Relaxed structures: Zr3TaTe8

One point defect at a time was put into Zr3TaTe8: Zr vacancy; Te vacancy (next to 3 Zr). The perfect cell has 24 atoms. Its lattice was held, and the atoms relaxed.

Zr3TaTe8 (R-3m), relaxed in rVV10:
{"group": "R-3m", "cell": {"a": 7.864, "c": 21.068}, "sites": [["Ta", "3a", 0, 0, 0], ["Te", "6c", 0, 0, 0.2456], ["Te", "18h", 0.0081, 0.504, 0.7527], ["Zr", "9e", 0, 0.5, 0]]}

A neutral Zr vacancy in Zr3TaTe8 (R-3m), 24-atom cell, relaxed in r2SCAN+D3(BJ):
{"group": "C2/m", "cell": {"a": 13.487, "b": 7.787, "c": 14.707, "beta": 107.8}, "sites": [["Ta", "2b", 0, 0.5, 0], ["Ta", "2c", 0, 0, 0.5], ["Te", "4i", 0.1197, 0, 0.3729], ["Te", "4i", 0.1202, 0, 0.8766], ["Te", "4i", 0.1202, 0.5, 0.8723], ["Te", "4i", 0.1234, 0.5, 0.37], ["Te", "8j", 0.1204, 0.259, 0.122], ["Te", "8j", 0.1235, 0.2429, 0.6274], ["Zr", "2d", 0, 0.5, 0.5], ["Zr", "4e", 0.25, 0.25, 0], ["Zr", "4f", 0.25, 0.25, 0.5]]}

A neutral Zr vacancy in Zr3TaTe8 (R-3m), 24-atom cell, relaxed in rVV10:
{"group": "C2/m", "cell": {"a": 13.621, "b": 7.864, "c": 14.761, "beta": 107.91}, "sites": [["Ta", "2b", 0, 0.5, 0], ["Ta", "2c", 0, 0, 0.5], ["Te", "4i", 0.1194, 0, 0.8744], ["Te", "4i", 0.1195, 0, 0.3709], ["Te", "4i", 0.1201, 0.5, 0.8705], ["Te", "4i", 0.1227, 0.5, 0.368], ["Te", "8j", 0.1203, 0.2561, 0.1232], ["Te", "8j", 0.1244, 0.2435, 0.6296], ["Zr", "2d", 0, 0.5, 0.5], ["Zr", "4e", 0.25, 0.25, 0], ["Zr", "4f", 0.25, 0.25, 0.5]]}

A neutral Te vacancy (next to 3 Zr) in Zr3TaTe8 (R-3m), 24-atom cell, relaxed in r2SCAN+D3(BJ):
{"group": "R3m", "cell": {"a": 7.787, "c": 42.008}, "sites": [["Ta", "3a", 0, 0, 0.5], ["Ta", "3a", 0, 0, 0.9989], ["Te", "3a", 0, 0, 0.1234], ["Te", "3a", 0, 0, 0.6238], ["Te", "3a", 0, 0, 0.8768], ["Te", "9b", 0.007, 0.5035, 0.6244], ["Te", "9b", 0.009, 0.5045, 0.1243], ["Te", "9b", 0.17, 0.34, 0.7089], ["Te", "9b", 0.1711, 0.3421, 0.2091], ["Zr", "9b", 0.0001, 0.5, 0.5], ["Zr", "9b", 0.001, 0.5005, 0.9998]]}

A neutral Te vacancy (next to 3 Zr) in Zr3TaTe8 (R-3m), 24-atom cell, relaxed in rVV10:
{"group": "R3m", "cell": {"a": 7.864, "c": 42.136}, "sites": [["Ta", "3a", 0, 0, 0.4992], ["Ta", "3a", 0, 0, 0.9998], ["Te", "3a", 0, 0, 0.1233], ["Te", "3a", 0, 0, 0.3773], ["Te", "3a", 0, 0, 0.6227], ["Te", "9b", 0.0059, 0.503, 0.124], ["Te", "9b", 0.0081, 0.504, 0.6235], ["Te", "9b", 0.1698, 0.3395, 0.2098], ["Te", "9b", 0.1708, 0.3416, 0.7096], ["Zr", "9b", 0.0001, 0.5, 0.9999], ["Zr", "9b", 0.1672, 0.3345, 0.8333]]}
